Relaxed structures: Ag2I3

Hydrostatic pressure was applied to Ag2I3. The atoms and the lattice relaxed at each pressure.

Ag2I3 (R-3c), at 2 GPa, relaxed in PBE (VASP):
{"group": "R-3c", "cell": {"a": 7.347, "c": 19.914}, "sites": [["Ag", "12c", 0, 0, 0.1622], ["I", "18e", 0, 0.3265, 0.75]]}

Ag2I3 (R-3c), at 4 GPa, relaxed in PBE (VASP):
{"group": "R-3c", "cell": {"a": 7.232, "c": 19.564}, "sites": [["Ag", "12c", 0, 0, 0.1663], ["I", "18e", 0, 0.3356, 0.25]]}

Ag2I3 (R-3c), at 8 GPa, relaxed in PBE (VASP):
{"group": "R-3c", "cell": {"a": 6.857, "c": 19.964}, "sites": [["Ag", "12c", 0, 0, 0.1751], ["I", "18e", 0, 0.3575, 0.75]]}
